Relaxed structures from a DFT study of C on As's site in BAs (F-43m)

They can include metastable forms and reference structures, such as a clean host or a free molecule. Learned potentials proposed many of the starting structures, and made any amorphous part.

A periodic cell (As26B27C, charge -1), relaxed in r2SCAN with forces of up to 0.22 eV/Å left:
54
Lattice="-7.1767 0 7.1767 0 7.1767 7.1767 -7.1767 7.1767 0" pbc="T T T"
B -4.782 2.393 2.396
B -7.182 4.791 2.403
B -9.565 7.169 2.403
As -5.984 6.03 3.54
As -8.324 8.365 3.539
As -3.583 3.593 3.585
B -7.18 2.401 4.795
B -9.566 4.785 4.79
B -4.784 4.787 4.783
B -11.953 7.171 4.795
B -7.181 7.171 4.786
B -9.564 9.568 4.782
As -5.974 3.551 6.017
As -8.371 5.982 5.981
As -3.584 5.98 5.974
As -10.8 8.374 6.018
As -5.979 8.374 5.972
As -8.371 10.768 5.972
B -9.563 2.399 7.174
B -11.955 4.79 7.174
B -7.178 4.781 7.172
B -9.569 7.174 7.174
B -4.782 7.178 7.18
B -7.174 9.571 7.179
B -9.565 11.963 7.178
B -14.161 7.372 7.378
B -12.147 9.376 7.376
C -13.154 8.375 8.342
As -8.327 3.547 8.367
As -10.804 6.026 8.367
As -5.978 5.975 8.37
As -8.374 8.375 8.371
As -3.581 8.373 8.37
As -10.803 10.723 8.376
As -5.979 10.772 8.372
As -8.328 13.203 8.376
B -12.16 7.385 9.372
B -14.149 9.365 9.372
B -9.566 4.786 9.563
B -7.173 7.177 9.573
B -9.568 9.579 9.579
B -11.95 11.958 9.579
As -10.808 8.384 10.716
As -13.147 10.719 10.717
As -8.374 5.979 10.762
As -5.979 8.375 10.768
As -8.369 10.766 10.764
As -10.763 13.158 10.766
B -9.568 7.181 11.961
B -11.952 9.577 11.963
B -14.347 11.962 11.96
As -8.332 8.374 13.195
As -10.763 10.767 13.158
As -13.156 13.197 13.194

A periodic cell (As63B64C, charge -1), relaxed in r2SCAN:
128
Lattice="-9.5689 0 9.5689 0 9.5689 9.5689 -9.5689 9.5689 0" pbc="T T T"
B -4.779 2.39 2.388
B -7.178 4.789 2.389
B -9.573 7.186 2.396
B -11.95 9.565 2.395
As -8.377 8.424 3.536
As -10.711 10.761 3.534
As -3.58 3.586 3.584
As -5.981 5.987 3.586
B -7.178 2.39 4.787
B -4.784 4.783 4.783
B -11.961 7.177 4.783
B -7.181 7.2 4.76
B -9.574 9.564 4.774
B -11.937 11.955 4.759
As -5.983 3.586 5.987
As -8.374 5.981 5.979
As -3.588 5.979 5.979
As -10.763 8.376 5.975
As -5.982 8.374 5.973
As -13.158 10.763 5.978
As -8.372 10.765 5.967
As -10.762 13.154 5.971
B -9.574 2.398 7.182
B -11.962 4.786 7.174
B -7.183 4.76 7.2
B -14.353 7.177 7.174
B -9.573 7.176 7.174
B -4.785 7.176 7.177
B -16.741 9.565 7.185
B -11.963 9.565 7.174
B -7.179 9.571 7.171
B -14.378 11.956 7.2
B -9.567 11.959 7.171
B -11.96 14.352 7.176
As -8.379 3.535 8.424
As -10.764 5.978 8.373
As -5.983 5.972 8.374
As -13.162 8.376 8.374
As -8.372 8.371 8.369
As -3.58 8.375 8.374
As -15.603 10.761 8.425
As -10.767 10.765 8.369
As -5.979 10.764 8.369
As -13.165 13.155 8.374
As -8.374 13.159 8.369
As -10.762 15.556 8.374
B -11.953 2.399 9.561
B -9.575 4.777 9.561
B -16.74 7.186 9.562
B -11.963 7.177 9.563
B -7.179 7.173 9.569
B -14.363 9.564 9.562
B -9.57 9.568 9.566
B -4.779 9.571 9.569
B -11.966 11.959 9.569
B -7.176 11.962 9.566
B -14.378 14.328 9.574
B -9.566 14.358 9.57
B -11.936 16.77 9.572
B -18.938 9.769 9.766
B -16.946 11.762 9.767
As -10.713 3.536 10.758
As -13.157 5.981 10.762
As -8.373 5.969 10.762
As -15.6 8.424 10.76
As -10.766 8.371 10.764
As -5.978 8.371 10.761
C -17.941 10.766 10.761
As -13.17 10.765 10.763
As -8.372 10.766 10.764
As -3.576 10.765 10.762
As -15.603 13.104 10.77
As -10.767 13.159 10.762
As -5.98 13.158 10.765
As -13.157 15.55 10.765
As -8.372 15.561 10.763
As -10.711 17.994 10.768
B -16.94 9.765 11.765
B -18.94 11.765 11.761
B -11.937 4.761 11.953
B -14.376 7.201 11.956
B -9.567 7.172 11.957
B -11.966 9.571 11.957
B -7.175 9.568 11.96
B -14.361 11.967 11.966
B -9.57 11.963 11.96
B -16.741 14.346 11.965
B -11.962 14.355 11.964
B -14.352 16.746 11.964
As -15.6 10.771 13.105
As -17.935 13.104 13.103
As -10.762 5.973 13.153
As -13.163 8.374 13.154
As -8.374 8.372 13.156
As -10.766 10.764 13.156
As -5.979 10.766 13.156
As -13.16 13.156 13.155
As -8.371 13.159 13.156
As -15.551 15.546 13.154
As -10.762 15.554 13.153
As -13.151 17.945 13.152
B -14.376 9.574 14.329
B -16.739 11.967 14.344
B -19.131 14.329 14.328
B -11.959 7.177 14.352
B -9.567 9.571 14.356
B -11.961 11.965 14.352
B -14.352 14.355 14.353
B -9.573 14.354 14.352
B -16.741 16.746 14.352
B -14.353 19.133 14.352
As -13.156 10.767 15.549
As -15.55 13.156 15.545
As -17.939 15.551 15.548
As -13.157 15.551 15.548
As -10.762 8.376 15.556
As -8.373 10.765 15.558
As -10.763 13.156 15.552
As -15.552 17.944 15.553
B -14.352 11.966 16.743
B -16.741 14.355 16.743
B -11.936 9.575 16.769
B -19.132 16.77 16.769
As -13.153 13.157 17.941
As -15.551 15.555 17.942
As -10.712 10.772 17.992
As -17.936 17.994 17.993
B -14.353 14.354 19.132

A periodic cell (As26B27C, charge -1), relaxed in HSE06:
54
Lattice="-7.1767 0 7.1767 0 7.1767 7.1767 -7.1767 7.1767 0" pbc="T T T"
B -4.784 2.393 2.394
B -7.182 4.789 2.403
B -9.566 7.17 2.404
As -5.989 6.026 3.544
As -8.327 8.361 3.542
As -3.584 3.591 3.582
B -7.181 2.401 4.792
B -9.567 4.787 4.792
B -4.782 4.785 4.784
B -11.951 7.17 4.794
B -7.181 7.171 4.788
B -9.566 9.57 4.784
As -5.981 3.553 6.015
As -8.369 5.98 5.979
As -3.585 5.981 5.972
As -10.798 8.369 6.017
As -5.977 8.375 5.97
As -8.37 10.767 5.973
B -9.565 2.4 7.173
B -11.952 4.791 7.172
B -7.179 4.782 7.174
B -2.39 4.786 7.177
B -9.568 7.171 7.172
B -4.782 7.179 7.181
B -7.173 9.57 7.181
B -14.163 7.37 7.375
B -12.146 9.378 7.375
C -13.155 8.374 8.346
As -8.332 3.549 8.363
As -10.801 6.022 8.363
As -5.977 5.975 8.37
As -8.377 8.374 8.368
As -3.58 8.375 8.37
As -10.802 10.724 8.381
As -5.977 10.775 8.368
As -8.33 13.2 8.381
B -12.157 7.379 9.377
B -14.153 9.369 9.377
B -9.566 4.786 9.567
B -7.172 7.18 9.571
B -9.566 9.579 9.581
B -11.95 11.959 9.58
As -10.806 8.387 10.718
As -13.144 10.723 10.72
As -8.371 5.981 10.759
As -5.977 8.374 10.77
As -8.37 10.769 10.766
As -10.762 13.157 10.765
B -7.173 4.786 11.961
B -9.566 7.179 11.96
B -11.951 9.578 11.963
As -8.334 8.38 13.192
As -10.762 10.768 13.155
As -13.152 13.195 13.191

A periodic cell (As26B27C, net moment 1 μB), relaxed in HSE06:
54
Lattice="-7.1767 0 7.1767 0 7.1767 7.1767 -7.1767 7.1767 0" pbc="T T T"
B -4.786 2.397 2.391
B -7.186 4.793 2.395
As -3.588 3.595 3.593
As -5.992 6.026 3.557
As -8.333 8.364 3.556
B -7.183 2.404 4.787
B -2.393 2.395 4.78
B -9.57 4.79 4.786
B -4.788 4.789 4.781
B -11.956 7.176 4.789
B -7.184 7.174 4.782
As -5.985 3.554 6.026
As -8.375 5.984 5.992
As -3.587 5.983 5.981
As -10.804 8.373 6.027
As -5.981 8.378 5.983
As -8.375 10.771 5.982
B -9.568 2.403 7.168
B -11.956 4.795 7.169
B -7.182 4.784 7.168
B -2.393 4.789 7.174
B -9.574 7.176 7.169
B -4.785 7.18 7.174
B -7.178 9.575 7.176
B -14.164 7.376 7.371
B -12.152 9.381 7.368
As -8.334 3.552 8.373
As -10.806 6.027 8.376
As -5.98 5.979 8.379
C -13.161 8.376 8.366
As -8.379 8.377 8.379
As -3.584 8.377 8.379
As -10.804 10.729 8.384
As -5.981 10.777 8.379
As -8.336 13.202 8.386
B -12.162 7.385 9.37
B -14.156 9.37 9.371
B -9.569 4.789 9.565
B -7.176 7.182 9.568
B -9.572 9.582 9.571
B -11.954 11.961 9.57
B -9.569 14.349 9.571
As -10.807 8.389 10.732
As -13.147 10.728 10.734
As -8.375 5.985 10.77
As -5.981 8.377 10.777
As -8.375 10.771 10.777
As -10.767 13.161 10.777
B -7.175 4.79 11.958
B -9.568 7.184 11.958
B -11.955 9.58 11.959
As -8.335 8.385 13.204
As -10.766 10.772 13.167
As -13.154 13.201 13.204

A periodic cell (As26B27C, charge -1), relaxed in DD-RSH-CAM:
54
Lattice="-7.1767 0 7.1767 0 7.1767 7.1767 -7.1767 7.1767 0" pbc="T T T"
B -4.782 2.393 2.396
B -7.182 4.791 2.403
B -9.565 7.169 2.403
As -5.984 6.03 3.54
As -8.324 8.365 3.539
As -3.583 3.593 3.585
B -7.18 2.401 4.795
B -9.566 4.785 4.79
B -4.784 4.787 4.783
B -11.953 7.171 4.795
B -7.181 7.171 4.786
B -9.564 9.568 4.782
As -5.974 3.551 6.017
As -8.371 5.982 5.981
As -3.584 5.98 5.974
As -10.8 8.374 6.018
As -5.979 8.374 5.972
As -8.371 10.768 5.972
B -9.563 2.399 7.174
B -11.955 4.79 7.174
B -7.178 4.781 7.172
B -9.569 7.174 7.174
B -4.782 7.178 7.18
B -7.174 9.571 7.179
B -9.565 11.963 7.178
B -14.161 7.372 7.378
B -12.147 9.376 7.376
C -13.154 8.375 8.342
As -8.327 3.547 8.367
As -10.804 6.026 8.367
As -5.978 5.975 8.37
As -8.374 8.375 8.371
As -3.581 8.373 8.37
As -10.803 10.723 8.376
As -5.979 10.772 8.372
As -8.328 13.203 8.376
B -12.16 7.385 9.372
B -14.149 9.365 9.372
B -9.566 4.786 9.563
B -7.173 7.177 9.573
B -9.568 9.579 9.579
B -11.95 11.958 9.579
As -10.808 8.384 10.716
As -13.147 10.719 10.717
As -8.374 5.979 10.762
As -5.979 8.375 10.768
As -8.369 10.766 10.764
As -10.763 13.158 10.766
B -9.568 7.181 11.961
B -11.952 9.577 11.963
B -14.347 11.962 11.96
As -8.332 8.374 13.195
As -10.763 10.767 13.158
As -13.156 13.197 13.194

A periodic cell (As26B27C, net moment 1 μB), relaxed in DD-RSH-CAM:
54
Lattice="-7.1767 0 7.1767 0 7.1767 7.1767 -7.1767 7.1767 0" pbc="T T T"
B -4.786 2.397 2.391
B -7.184 4.795 2.395
B -9.567 7.174 2.395
As -3.588 3.595 3.594
As -5.987 6.031 3.555
As -8.329 8.37 3.553
B -7.183 2.403 4.79
B -2.394 2.394 4.781
B -9.569 4.788 4.784
B -4.789 4.79 4.782
B -11.956 7.175 4.788
B -7.184 7.175 4.782
As -5.981 3.553 6.029
As -8.374 5.982 5.99
As -3.589 5.985 5.983
As -10.805 8.375 6.029
As -5.982 8.377 5.983
As -8.375 10.772 5.982
B -9.565 2.403 7.17
B -11.956 4.795 7.168
B -7.184 4.782 7.17
B -2.393 4.79 7.176
B -9.573 7.175 7.169
B -4.786 7.181 7.176
B -7.178 9.574 7.175
B -14.16 7.38 7.375
B -12.151 9.38 7.37
As -8.331 3.548 8.383
As -10.809 6.029 8.379
As -5.982 5.979 8.379
C -13.161 8.377 8.362
As -8.378 8.377 8.379
As -3.584 8.377 8.379
As -10.806 10.729 8.383
As -5.982 10.776 8.379
As -8.333 13.205 8.382
B -12.166 7.39 9.366
B -14.153 9.365 9.368
B -9.571 4.79 9.564
B -7.177 7.181 9.568
B -9.572 9.582 9.572
B -11.955 11.961 9.572
As -10.811 8.387 10.729
As -13.154 10.724 10.73
As -8.375 5.983 10.771
As -5.982 8.378 10.776
As -8.372 10.77 10.774
As -10.765 13.16 10.774
B -7.174 4.79 11.958
B -9.57 7.185 11.958
B -11.956 9.581 11.958
As -8.334 8.379 13.207
As -10.765 10.77 13.167
As -13.159 13.203 13.205
